Relaxed structures: In3PAs2

The amount of Pb in strained In3PAs2 was varied, by putting it in place of one In atom (next to 4 As) in cells of 30 and 12 atoms. In each cell the atoms and the lattice normal to the strained plane relaxed.

Pb substituting for In (next to 4 As) in In3PAs2 (I-4m2), under -1.5% of biaxial strain in the (001) plane, 6.67% Pb, relaxed in PBEsol (GPAW):
{"group": "I-4", "cell": {"a": 9.386, "c": 18.493}, "sites": [["As", "4e", 0, 0, 0.3359], ["As", "8g", 0.0999, 0.3003, 0.8351], ["As", "8g", 0.1037, 0.2913, 0.162], ["In", "4f", 0, 0.5, 0.5798], ["In", "8g", 0.0972, 0.7991, 0.7487], ["In", "8g", 0.1, 0.8017, 0.4215], ["In", "8g", 0.1025, 0.8013, 0.0787], ["P", "2a", 0, 0, 0], ["P", "8g", 0.0991, 0.3007, 0.4999], ["Pb", "2c", 0, 0.5, 0.25]]}

Pb substituting for In (next to 4 As) in In3PAs2 (I-4m2), under -1.5% of biaxial strain in the (001) plane, 16.7% Pb, spin-polarized, relaxed in PBEsol (GPAW):
{"group": "C222", "cell": {"a": 5.936, "b": 18.801, "c": 5.936}, "sites": [["As", "8l", 0.2413, 0.411, 0.2616], ["In", "2c", 0, 0.5, 0.5], ["In", "4g", 0, 0.3291, 0], ["In", "4h", 0, 0.1737, 0.5], ["P", "4k", 0.25, 0.25, 0.7552], ["Pb", "2a", 0, 0, 0]]}
